Computed properties of CaGa2Se4 (Cccm)

CaGa2Se4 was derived from CaGa2S4 (Cccm) by replacing S by Se.

How was it computed?
The geometry is from r2SCAN (our DFT code, 500 eV cutoff) under symmetry constraints. Single-point runs followed with the hybrid HSE06 (our DFT code). Values from PBEsol (our DFT code) follow a separate relaxation.

Computing times, on virtual CPUs of a shared Intel Xeon server
Method | k-points | One run
r2SCAN (our DFT code) | 5×5×3 | 2.6 min on 2 CPUs
PBEsol (our DFT code) | 5×5×3 | 2.2 min on 1 CPU
GLLB-SC (GPAW) | 5×5×3 | not given
HSE06 (our DFT code) | 3×3×2 | 2.8 min on 2 CPUs
DD-PBE0 (our DFT code) | 3×3×2 | 2.3 min on 2 CPUs
One run is the wall time to compute the 14-atom cell from scratch, at fixed geometry with those k-points, plus any analysis of its bands, orbitals and charges, which differs between methods. One run of DD-PBE0 (our DFT code) leaves out the run for its permittivity.

Where are the atoms?
The crystal is orthorhombic (Cccm). Its primitive cell in extended XYZ format, in Å:
14
Lattice="3.1396 -5.3228 0 3.1396 5.3228 0 0 0 10.6739" pbc="T T T"
Se 1.57 2.661 1.846
Se 1.57 2.661 8.828
Se 1.57 -2.661 3.491
Se 1.57 -2.661 7.183
Se 1.436 -0.832 0
Se 4.843 0.832 0
Se 1.436 0.832 5.337
Se 4.843 -0.832 5.337
Ca 0 0 2.668
Ca 0 0 8.005
Ga 3.15 -2.513 0
Ga 3.129 2.513 0
Ga 3.15 2.513 5.337
Ga 3.129 -2.513 5.337

Ca has 8 Se at 3.14 to 3.20 Å; Ga has 4 Se at 2.40 to 2.45 Å.

What does the calculation predict?
Property | Method and value
Band gap (eV) | r2SCAN gives 2.14, HSE06 gives 2.70, PBEsol gives 1.62
Formation energy (eV/atom) | r2SCAN gives −1.166, PBEsol gives −0.996
Volume per atom (Å³) | r2SCAN gives 25.48, PBEsol gives 24.45
Mean static permittivity | r2SCAN gives 12.2, PBEsol gives 13.1
Bulk modulus (GPa) | PBEsol gives 37
Harmonic-mean electron mass (m_e) | r2SCAN gives 0.371, PBEsol gives 0.343

In r2SCAN the gap is indirect; the valence edge is mainly Se p; the conduction edge is mainly Ga s and Se p.

What is known of its stability?
At 0 K, r2SCAN finds no imaginary vibration at the zone centre.